Relaxed structures: AgZnPO4

In AgZnPO4, every P atom was replaced by N or Sb. Each began in the structure of AgZnPO4, and the atoms and the lattice relaxed within its symmetry.

AgZnPO4 (I-4), relaxed in PBEsol+U (VASP):
{"group": "I-4", "cell": {"a": 5.029, "c": 7.494}, "sites": [["Ag", "2a", 0, 0, 0], ["O", "8g", 0.1364, 0.2844, 0.6337], ["P", "2d", 0, 0.5, 0.75], ["Zn", "2b", 0, 0, 0.5]]}

AgZnNO4 (I-4), relaxed in PBEsol (our DFT code):
{"group": "I-4", "cell": {"a": 5.143, "c": 6.48}, "sites": [["Ag", "2a", 0, 0, 0], ["N", "2d", 0, 0.5, 0.75], ["O", "8g", 0.1319, 0.3198, 0.632], ["Zn", "2b", 0, 0, 0.5]]}

AgZnNO4 (I-4), relaxed in r2SCAN (our DFT code):
{"group": "I-4", "cell": {"a": 5.153, "c": 6.549}, "sites": [["Ag", "2a", 0, 0, 0], ["N", "2d", 0, 0.5, 0.75], ["O", "8g", 0.1283, 0.3185, 0.6329], ["Zn", "2b", 0, 0, 0.5]]}

AgZnNO4 (I-4), relaxed in PBEsol+U (VASP):
{"group": "I-4", "cell": {"a": 5.038, "c": 6.558}, "sites": [["Ag", "2a", 0, 0, 0], ["N", "2d", 0, 0.5, 0.75], ["O", "8g", 0.1281, 0.3109, 0.6328], ["Zn", "2b", 0, 0, 0.5]]}

AgZnSbO4 (I-4), relaxed in HSE06 (our DFT code):
{"group": "I-4", "cell": {"a": 5.339, "c": 8.41}, "sites": [["Ag", "2a", 0, 0, 0], ["O", "8g", 0.166, 0.2662, 0.6217], ["Sb", "2d", 0, 0.5, 0.75], ["Zn", "2b", 0, 0, 0.5]]}

AgZnSbO4 (I-4), relaxed in PBEsol (our DFT code):
{"group": "I-4", "cell": {"a": 5.277, "c": 8.282}, "sites": [["Ag", "2a", 0, 0, 0], ["O", "8g", 0.1774, 0.2621, 0.6208], ["Sb", "2d", 0, 0.5, 0.75], ["Zn", "2b", 0, 0, 0.5]]}

AgZnSbO4 (I-4), relaxed in PBEsol+U (VASP):
{"group": "I-4", "cell": {"a": 5.18, "c": 8.324}, "sites": [["Ag", "2a", 0, 0, 0], ["O", "8g", 0.1743, 0.2536, 0.6197], ["Sb", "2d", 0, 0.5, 0.75], ["Zn", "2b", 0, 0, 0.5]]}

AgZnSbO4 (I-4), held on the lattice of AgZnPO4, relaxed in HSE06 (our DFT code):
{"group": "I-4", "cell": {"a": 5.157, "c": 7.609}, "sites": [["Ag", "2a", 0, 0, 0], ["O", "8g", 0.1918, 0.2503, 0.6311], ["Sb", "2d", 0, 0.5, 0.75], ["Zn", "2b", 0, 0, 0.5]]}

AgZnSbO4 (I-4), held on the lattice of AgZnPO4, relaxed in PBEsol (our DFT code):
{"group": "I-4", "cell": {"a": 5.108, "c": 7.521}, "sites": [["Ag", "2a", 0, 0, 0], ["O", "8g", 0.2026, 0.2418, 0.6347], ["Sb", "2d", 0, 0.5, 0.75], ["Zn", "2b", 0, 0, 0.5]]}

AgZnSbO4 (I-4), held on the lattice of AgZnPO4, relaxed in r2SCAN (our DFT code):
{"group": "I-4", "cell": {"a": 5.141, "c": 7.513}, "sites": [["Ag", "2a", 0, 0, 0], ["O", "8g", 0.197, 0.2443, 0.6342], ["Sb", "2d", 0, 0.5, 0.75], ["Zn", "2b", 0, 0, 0.5]]}

AgZnSbO4 (I-4), held on the lattice of AgZnPO4, relaxed in PBEsol+U (VASP):
{"group": "I-4", "cell": {"a": 5.029, "c": 7.496}, "sites": [["Ag", "2a", 0, 0, 0], ["O", "8g", 0.1998, 0.2329, 0.6326], ["Sb", "2d", 0, 0.5, 0.75], ["Zn", "2b", 0, 0, 0.5]]}
